Relaxed structures: GaBSb2

In GaBSb2, one Sb atom in 14 (next to 3 B and 1 Ga) was replaced by Si, Se or Sn. All runs used one cell of 28 atoms, in which the atoms and the lattice relaxed.

Si substituting for Sb (next to 3 B and 1 Ga) in GaBSb2 (R3m), 1 in 14, relaxed in PBEsol (VASP):
{"group": "R3", "cell": {"a": 10.387, "c": 20.061}, "sites": [["B", "3a", 0, 0, 0.1606], ["B", "9b", 0.0431, 0.2182, 0.8259], ["B", "9b", 0.1457, 0.7161, 0.1609], ["Ga", "3a", 0, 0, 0.6771], ["Ga", "9b", 0.0493, 0.2409, 0.3286], ["Ga", "9b", 0.1402, 0.7132, 0.664], ["Sb", "3a", 0, 0, 0.2737], ["Sb", "9b", 0.0461, 0.235, 0.9396], ["Sb", "9b", 0.0516, 0.2431, 0.4592], ["Sb", "9b", 0.1407, 0.7172, 0.7942], ["Sb", "9b", 0.1494, 0.7116, 0.2745], ["Si", "3a", 0, 0, 0.7979]]}

Se substituting for Sb (next to 3 B and 1 Ga) in GaBSb2 (R3m), 1 in 14, relaxed in PBEsol (VASP):
28
Lattice="6.0887 -1.0623 -6.6184 1.9317 -5.7365 6.6037 -4.0968 -4.6465 -6.5831" pbc="T T T"
Sb 1.989 -5.757 -12.935
B 1.887 -5.853 -10.657
Ga 3.849 -6.896 -7.51
Ga 1.972 -3.399 -7.477
Ga -0.137 -6.911 -7.392
Sb 1.886 -8.046 -6.361
Sb -0.013 -4.58 -6.363
Sb 3.988 -4.557 -6.447
B 0.498 -4.282 -4.261
B 4.057 -4.562 -4.154
B 1.943 -7.998 -4.096
Sb 3.971 -9.194 -3.48
Sb 0.05 -2.21 -3.486
Sb -0.129 -9.112 -3.398
Se -2.447 -5.955 -3.386
Sb 2.082 -5.665 -3.445
Sb 6.005 -5.717 -3.44
Sb 3.959 -2.253 -3.441
Ga -0.081 -2.325 -0.876
Ga -0.154 -9.237 -0.777
Ga 1.937 -5.679 -0.822
Ga 5.987 -5.721 -0.815
Sb -0.122 -6.872 0.134
Sb 3.942 -6.841 0.225
Sb 1.928 -3.377 0.283
B -0.104 -6.917 2.419
B 3.948 -6.76 2.485
B 1.819 -3.41 2.559

Sn substituting for Sb (next to 3 B and 1 Ga) in GaBSb2 (R3m), 1 in 14, relaxed in PBEsol (VASP):
{"group": "R3", "cell": {"a": 10.471, "c": 20.174}, "sites": [["B", "3a", 0, 0, 0.0178], ["B", "9b", 0.0481, 0.2389, 0.6851], ["B", "9b", 0.142, 0.7133, 0.0179], ["Ga", "3a", 0, 0, 0.5248], ["Ga", "9b", 0.05, 0.2394, 0.1876], ["Ga", "9b", 0.143, 0.7152, 0.5201], ["Sb", "3a", 0, 0, 0.1311], ["Sb", "9b", 0.0468, 0.2386, 0.3177], ["Sb", "9b", 0.0489, 0.2403, 0.7979], ["Sb", "9b", 0.1435, 0.7152, 0.6506], ["Sb", "9b", 0.1454, 0.7132, 0.1307], ["Sn", "3a", 0, 0, 0.6535]]}
